Relaxed structures: MgZnCl4

In a sheet of MgZnCl4, every Zn atom was replaced by Ca, Mn, Cd or Hg. Each began in the structure of MgZnCl4, and the atoms and the in-plane lattice relaxed within its symmetry.

A sheet of MgCaCl4, relaxed in PBE (VASP):
6
Lattice="3.88 0 0 0 6.7793 0 0 0 15.923" pbc="T T F"
Cl 1.94 1.001 6.588
Cl 0 4.69 6.55
Mg 0 0 7.962
Ca 1.94 3.39 7.962
Cl 1.94 5.778 9.335
Cl 0 2.089 9.373

A sheet of MgMnCl4, spin-polarized, relaxed in PBE (VASP):
6
Lattice="3.6836 0 0 0 6.3778 0 0 0 15.8281" pbc="T T F"
Cl 1.842 1.046 6.536
Cl 0 4.268 6.528
Mg 0 0 7.914
Mn 1.842 3.189 7.914
Cl 0 2.11 9.3
Cl 1.842 5.332 9.292

A sheet of MgCdCl4, relaxed in PBE (VASP):
6
Lattice="3.7774 0 0 0 6.5891 0 0 0 15.8951" pbc="T T F"
Cl 0 4.495 6.52
Cl 1.889 1.01 6.558
Mg 0 0 7.948
Cd 1.889 3.295 7.948
Cl 1.889 5.579 9.337
Cl 0 2.094 9.375

A sheet of MgHgCl4, relaxed in PBE (VASP):
6
Lattice="3.7974 0 0 0 6.6925 0 0 0 15.9342" pbc="T T F"
Cl 0 4.6 6.521
Cl 1.899 0.986 6.569
Mg 0 0 7.967
Hg 1.899 3.346 7.967
Cl 0 2.092 9.413
Cl 1.899 5.706 9.365

A sheet of MgCdCl4, held on the lattice of MgZnCl4, relaxed in PBE (VASP):
6
Lattice="3.6311 0 0 0 6.2824 0 0 0 15.7634" pbc="T T F"
Cl 1.816 0.96 6.432
Cl 0 4.287 6.37
Mg 0 0 7.882
Cd 1.816 3.141 7.882
Cl 1.816 5.322 9.331
Cl 0 1.996 9.394
